Relaxed structures: BeF2

The crystal structure of BeF2 was changed from P3121 to P6222, rutile or fluorite. The composition was held, and the atoms and the lattice relaxed within each structure's symmetry.

BeF2 (P3121), relaxed in PBEsol (VASP):
{"group": "P3_121", "cell": {"a": 4.744, "c": 5.196}, "sites": [["Be", "3a", 0, 0.4678, "2/3"], ["F", "6c", 0.1436, 0.729, 0.4501]]}

BeF2 (P3121), relaxed in r2SCAN (GPAW):
{"group": "P3_121", "cell": {"a": 4.731, "c": 5.183}, "sites": [["Be", "3a", 0, 0.4636, "2/3"], ["F", "6c", 0.1351, 0.7221, 0.4446]]}

BeF2 (P6222), relaxed in PBEsol (VASP):
{"group": "P6_222", "cell": {"a": 4.884, "c": 5.351}, "sites": [["Be", "3c", 0, 0.5, "2/3"], ["F", "6j", 0.2095, 0.4189, 0.5]]}

BeF2 (P6222), relaxed in r2SCAN (GPAW):
{"group": "P6_222", "cell": {"a": 4.909, "c": 5.367}, "sites": [["Be", "3c", 0, 0.5, "2/3"], ["F", "6j", 0.2092, 0.4184, 0.5]]}

BeF2 (P42/mnm), unstable to distortion according to a learned potential, relaxed in PBEsol (VASP):
{"group": "P4_2/mnm", "cell": {"a": 4.201, "c": 2.556}, "sites": [["Be", "2a", 0, 0, 0], ["F", "4f", 0.1918, 0.8082, 0.5]]}

BeF2 (P42/mnm), unstable to distortion according to a learned potential, relaxed in r2SCAN (GPAW):
{"group": "P4_2/mnm", "cell": {"a": 4.221, "c": 2.552}, "sites": [["Be", "2a", 0, 0, 0], ["F", "4f", 0.1909, 0.8091, 0.5]]}

BeF2 (Fm-3m), unstable to distortion according to a learned potential, relaxed in PBEsol (VASP):
{"group": "Fm-3m", "cell": {"a": 4.518}, "sites": [["Be", "4a", 0, 0, 0], ["F", "8c", 0.25, 0.25, 0.25]]}

BeF2 (Fm-3m), unstable to distortion according to a learned potential, relaxed in r2SCAN (GPAW):
{"group": "Fm-3m", "cell": {"a": 4.53}, "sites": [["Be", "4a", 0, 0, 0], ["F", "8c", 0.25, 0.25, 0.25]]}
